TaWIr10 (C2/m)

TaWIr10 was derived from MoIr5 (Cmmm) by replacing 50% of the Mo by Ta in an ordered pattern, then replacing Mo by W.

How was it computed?
r2SCAN: meta-GGA DFT (our DFT code), gave the structure
HSE06: hybrid DFT (our DFT code), relaxed for itself
PBEsol: plane-wave DFT (our DFT code), relaxed for itself

Computing times, on virtual CPUs of a shared AMD EPYC server
Method | k-points | One run
r2SCAN (our DFT code) | 6×6×5 | 2.9 min on 1 CPU
PBEsol (our DFT code) | 6×6×5 | 80 s on 1 CPU
r2SCAN+rVV10 (our DFT code) | 6×6×5 | 76 s on 1 CPU
r2SCAN-L (VASP) | 6×6×5 | not given
HSE06 (our DFT code) | 6×6×5 | 77 s on 8 CPUs
One run is the wall time to compute the 12-atom cell from scratch, at fixed geometry with those k-points, plus any analysis of its bands, orbitals and charges, which differs between methods.

HSE06 tends to make a metal's bands too wide and its moments too large, so a GGA is often nearer to measurement. The density of states is a broadened average over interpolated bands, and can be 20% or more from the value at the Fermi level itself.

Where are the atoms?
The crystal is monoclinic (C2/m). Its primitive cell in extended XYZ format, in Å:
12
Lattice="3.8774 -0.0004 3.8871 -3.8774 0.0004 3.8871 1.9393 -5.7879 0" pbc="T T T"
Ta 0 0 0
W 0 0 3.887
Ir 1.939 0 1.944
Ir -1.939 0 1.944
Ir -1.926 -1.873 3.887
Ir 1.926 -1.855 3.887
Ir 0.013 -3.933 3.887
Ir 3.865 -3.915 3.887
Ir 1.939 -3.855 1.955
Ir 1.939 -3.855 5.82
Ir 0 -1.933 5.82
Ir 0 -1.933 1.955

What does the calculation predict?
Property | Method and value
Formation energy (eV/atom) | r2SCAN gives −0.346, HSE06 gives −0.410, PBEsol gives −0.322
Volume per atom (Å³) | r2SCAN gives 14.54, HSE06 gives 14.36, PBEsol gives 14.37
Bulk modulus (GPa) | PBEsol gives 368
Density of states within 0.4 eV of E_F (states/eV per atom) | r2SCAN gives 0.59, HSE06 gives 0.44, PBEsol gives 0.64
Shear modulus (GPa) | PBEsol gives 226
Debye temperature from elasticity (K) | PBEsol gives 435

It has no band gap in r2SCAN, and the states at the Fermi level are mainly Ir d. It has none in HSE06 either. The machine-learned potential SevenNet-0 disagrees on the shear modulus, giving 79 GPa.

What is known of its stability?
At 0 K, r2SCAN finds no imaginary vibration at the zone centre.